Relaxed structures: Si8Ge3Sn5

One point defect at a time was put into Si8Ge3Sn5: Si vacancy (site 1 of 8); Si vacancy (site 6 of 8); Ge vacancy (next to 1 Si and 3 Sn). The perfect cell has 32 atoms. Its lattice was held, and the atoms relaxed.

A neutral Si vacancy (site 1 of 8) in Si8Ge3Sn5 (P1), 32-atom cell, relaxed in r2SCAN:
31
Lattice="0.004 -8.2514 0.0002 8.99 2.0585 0.0104 0.4866 -2.0634 10.6777" pbc="T T T"
Ge 3.141 -4.538 0.352
Ge 2.985 0.285 0.493
Sn 4.096 -2.086 1.014
Ge 8.489 -4.095 1.807
Ge 8.574 -0.067 1.783
Sn 1.176 -4.183 2.22
Sn 1.018 -8.226 2.293
Sn 4.832 -6.251 2.863
Si 4.965 -2.069 3.469
Sn 6.582 -4.106 3.611
Sn 6.633 -0.068 3.627
Si 1.845 -8.263 4.775
Si 1.871 -4.116 4.763
Si 3.104 -6.2 4.961
Si 3.169 -2.054 5.041
Si 7.752 -4.132 5.954
Si 7.731 -0.003 6.026
Si 9.008 -6.2 6.34
Si 9.028 -2.056 6.348
Si 4.066 -6.181 7.125
Si 4.069 -2.063 7.211
Sn 5.617 -4.126 7.472
Sn 5.579 -8.243 7.556
Si 0.945 -8.264 8.543
Si 0.934 -4.075 8.593
Ge 2.306 -6.188 8.861
Ge 2.331 -2.03 8.903
Sn 6.802 -4.098 9.997
Si 8.221 -6.218 10.226
Si 8.183 -1.954 10.247
Sn 6.409 -8.171 10.295

A neutral Si vacancy (site 1 of 8) in Si8Ge3Sn5 (P1), 32-atom cell, relaxed in PBEsol:
31
Lattice="0.002 -8.235 -0.0024 8.9616 2.0566 0.0072 0.48 -2.0558 10.6487" pbc="T T T"
Ge 3.175 -4.695 0.403
Ge 3.053 0.411 0.447
Sn 3.98 -2.097 0.992
Ge 8.472 -4.094 1.775
Ge 8.534 -0.042 1.773
Sn 1.182 -4.157 2.226
Sn 1.076 -8.209 2.262
Sn 4.718 -6.16 2.834
Si 4.926 -2.046 3.427
Sn 6.578 -4.083 3.606
Sn 6.578 -0.005 3.598
Si 1.844 -8.238 4.765
Si 1.862 -4.103 4.771
Si 3.089 -6.177 4.981
Si 3.153 -2.047 5.022
Si 7.74 -4.106 5.94
Si 7.701 0.006 5.994
Si 8.969 -6.181 6.307
Si 8.994 -2.039 6.336
Si 4.056 -6.171 7.135
Si 4.05 -2.059 7.186
Sn 5.571 -8.233 7.523
Sn 5.606 -4.113 7.455
Si 0.936 -8.252 8.506
Si 0.947 -4.083 8.571
Ge 2.31 -6.198 8.867
Ge 2.317 -2.034 8.884
Sn 6.748 -4.104 9.999
Si 8.183 -6.234 10.173
Si 8.159 -1.957 10.197
Sn 6.36 -8.191 10.256

A neutral Ge vacancy (next to 1 Si and 3 Sn) in Si8Ge3Sn5 (P1), 32-atom cell, relaxed in r2SCAN:
31
Lattice="0.004 -8.2514 0.0002 8.99 2.0585 0.0104 0.4866 -2.0634 10.6777" pbc="T T T"
Ge 2.6 -4.194 0.575
Ge 2.712 0.038 0.555
Sn 4.246 -6.162 1.093
Sn 4.106 -2.111 1.139
Ge 8.467 0.011 1.892
Sn 0.67 -7.935 2.271
Sn 0.606 -4.424 2.406
Si 5.07 -6.084 3.557
Si 5.022 -2.086 3.569
Sn 6.8 -4.049 3.701
Sn 6.526 0.03 3.689
Si 1.886 -8.189 4.744
Si 1.876 -4.14 4.786
Si 3.156 -2.056 5.044
Si 3.211 -6.152 5.071
Si 7.82 0.001 5.983
Si 7.869 -4.12 6.084
Si 9.096 -6.194 6.385
Si 9.1 -2.05 6.418
Si 4.148 -6.203 7.239
Si 4.148 -2.067 7.232
Sn 5.704 -8.248 7.519
Sn 5.688 -4.153 7.523
Si 1.015 -8.271 8.61
Si 1.029 -4.129 8.623
Ge 2.345 -6.211 8.879
Ge 2.373 -2.063 8.89
Sn 6.929 -8.207 10.049
Sn 6.899 -4.296 10.115
Si 8.29 -2.122 10.275
Si 8.591 -6.266 10.535

A neutral Ge vacancy (next to 1 Si and 3 Sn) in Si8Ge3Sn5 (P1), 32-atom cell, relaxed in PBEsol:
31
Lattice="0.002 -8.235 -0.0024 8.9616 2.0566 0.0072 0.48 -2.0558 10.6487" pbc="T T T"
Ge 2.583 -4.17 0.572
Ge 2.672 0.05 0.579
Sn 4.227 -6.14 1.088
Sn 4.09 -2.092 1.141
Ge 8.474 0.012 1.884
Sn 0.607 -7.859 2.294
Sn 0.57 -4.473 2.367
Si 5.051 -6.08 3.548
Sn 6.817 -4.079 3.643
Si 5.024 -2.115 3.561
Sn 6.505 0.015 3.657
Si 1.875 -8.184 4.729
Si 1.86 -4.142 4.747
Si 3.189 -6.15 5.047
Si 3.141 -2.064 5.019
Si 7.797 0.001 5.949
Si 7.85 -4.112 6.047
Si 9.063 -6.184 6.37
Si 9.07 -2.044 6.385
Si 4.128 -6.19 7.211
Si 4.127 -2.057 7.212
Sn 5.695 -8.227 7.495
Sn 5.672 -4.141 7.482
Si 0.986 -8.245 8.605
Si 1.017 -4.112 8.589
Ge 2.33 -6.194 8.848
Ge 2.353 -2.049 8.874
Sn 6.92 -8.145 10.033
Sn 6.867 -4.274 10.08
Si 8.26 -2.099 10.24
Si 8.596 -6.209 10.586
